Relaxed structures: GeSi3

Films of GeSi3 with (100) faces were cut to different thicknesses. Hydrogen caps every broken bond. Indices refer to the conventional cell of the ordered crystal (Pmn21). On the hexagonal axes of the simpler crystal in which Si and Ge aren't told apart, (100) is of the type {11-20}. The in-plane lattice was held at the bulk's, and all atoms relaxed.

GeSi3 (Pmn21), relaxed in r2SCAN (VASP):
{"group": "Pmn2_1", "cell": {"a": 3.869, "b": 6.392, "c": 6.69}, "sites": [["Ge", "2a", 0, 0.8154, 0.6668], ["Si", "2a", 0, 0.193, 0.6667], ["Si", "2a", 0, 0.3148, 0.3361], ["Si", "2a", 0, 0.6849, 0.3304]]}

The (100) surface of GeSi3 (Pmn21), 3.9 Å film, hydrogen-capped, relaxed in r2SCAN (VASP):
16
Lattice="6.3911 0 0 0 6.6908 0 0 0 17.4754" pbc="T T F"
H 4.722 4.86 6.548
H 1.518 1.791 6.557
H 4.873 1.827 6.576
H 1.701 4.855 6.592
Si 2.022 1.09 7.772
Si 4.37 1.122 7.789
Si 1.221 5.586 7.8
Ge 5.223 5.589 7.804
Ge 1.168 2.244 9.671
Si 5.17 2.241 9.676
Si 4.369 4.435 9.703
Si 2.021 4.467 9.687
H 1.669 1.515 10.927
H 4.691 1.51 10.883
H 4.873 5.137 10.918
H 1.518 5.172 10.9

The (100) surface of GeSi3 (Pmn21), 3.9 Å film, hydrogen-capped, relaxed in PBE (GPAW):
16
Lattice="6.4438 0 0 0 6.7529 0 0 0 17.4754" pbc="T T F"
H 1.534 1.8 6.54
H 4.763 4.905 6.509
H 4.904 1.848 6.559
H 1.719 4.905 6.574
Si 2.042 1.094 7.768
Si 4.403 1.134 7.785
Si 1.237 5.641 7.795
Ge 5.267 5.642 7.793
Ge 1.177 2.266 9.682
Si 5.207 2.264 9.68
Si 2.041 4.51 9.691
Si 4.402 4.471 9.707
H 4.724 1.528 10.901
H 1.54 5.224 10.917
H 4.909 5.177 10.935
H 1.681 1.529 10.967

The (100) surface of GeSi3 (Pmn21), 5.9 Å film, hydrogen-capped, relaxed in r2SCAN (VASP):
20
Lattice="6.3911 0 0 0 6.6908 0 0 0 19.4289" pbc="T T F"
H 4.723 4.868 6.536
H 1.515 1.79 6.57
H 4.862 1.837 6.601
H 1.695 4.855 6.602
Si 2.013 1.091 7.79
Si 4.365 1.124 7.812
Si 1.217 5.581 7.814
Ge 5.215 5.585 7.804
Ge 1.17 2.228 9.714
Si 5.156 2.231 9.714
Si 4.368 4.434 9.714
Si 2.011 4.47 9.714
Si 2.013 1.091 11.639
Si 4.365 1.124 11.617
Si 1.217 5.581 11.615
Ge 5.215 5.585 11.625
H 4.862 1.837 12.828
H 1.695 4.855 12.827
H 1.515 1.79 12.859
H 4.723 4.868 12.893

The (100) surface of GeSi3 (Pmn21), 5.9 Å film, hydrogen-capped, relaxed in PBE (GPAW):
20
Lattice="6.4438 0 0 0 6.7529 0 0 0 19.4289" pbc="T T F"
H 1.533 1.799 6.537
H 4.763 4.91 6.49
H 4.897 1.859 6.577
H 1.714 4.903 6.578
Si 2.032 1.097 7.772
Si 4.396 1.135 7.799
Si 1.232 5.637 7.801
Ge 5.258 5.637 7.786
Ge 1.178 2.251 9.714
Si 5.189 2.251 9.714
Si 2.027 4.518 9.714
Si 4.4 4.471 9.714
Si 4.396 1.135 11.63
Si 1.232 5.637 11.628
Ge 5.258 5.637 11.643
Si 2.032 1.097 11.656
H 1.533 1.799 12.892
H 4.897 1.859 12.852
H 1.714 4.903 12.851
H 4.763 4.91 12.939

The (100) surface of GeSi3 (Pmn21), 7.8 Å film, hydrogen-capped, relaxed in r2SCAN (VASP):
24
Lattice="6.3911 0 0 0 6.6908 0 0 0 21.3824" pbc="T T F"
H 4.734 4.872 6.545
H 1.529 1.785 6.568
H 4.876 1.841 6.617
H 1.705 4.848 6.622
Si 2.022 1.091 7.792
Si 4.374 1.125 7.824
Si 1.226 5.583 7.829
Ge 5.224 5.587 7.814
Ge 1.179 2.227 9.719
Si 5.161 2.23 9.733
Si 4.378 4.439 9.727
Si 2.017 4.475 9.735
Si 4.374 1.129 11.648
Si 1.23 5.575 11.65
Si 2.013 1.093 11.655
Ge 5.212 5.573 11.663
Ge 1.167 2.242 13.568
Si 5.165 2.237 13.554
Si 4.369 4.436 13.59
Si 2.017 4.47 13.558
H 1.657 1.526 14.838
H 4.686 1.503 14.76
H 4.862 5.13 14.814
H 1.515 5.187 14.765

The (100) surface of GeSi3 (Pmn21), 7.8 Å film, hydrogen-capped, relaxed in PBE (GPAW):
24
Lattice="6.4438 0 0 0 6.7529 0 0 0 21.3824" pbc="T T F"
H 1.546 1.793 6.527
H 4.775 4.916 6.486
H 4.911 1.866 6.586
H 1.726 4.892 6.591
Si 2.042 1.096 7.766
Si 4.406 1.137 7.804
Si 1.242 5.637 7.808
Ge 5.268 5.64 7.784
Ge 1.188 2.249 9.71
Si 5.195 2.251 9.725
Si 2.035 4.521 9.727
Si 4.412 4.477 9.716
Si 2.032 1.1 11.666
Si 4.409 1.145 11.655
Si 1.249 5.628 11.658
Ge 5.255 5.625 11.672
Ge 1.176 2.264 13.599
Si 5.202 2.261 13.574
Si 2.038 4.513 13.579
Si 4.401 4.472 13.617
H 4.718 1.516 14.791
H 1.533 5.243 14.796
H 1.668 1.539 14.896
H 4.898 5.169 14.856
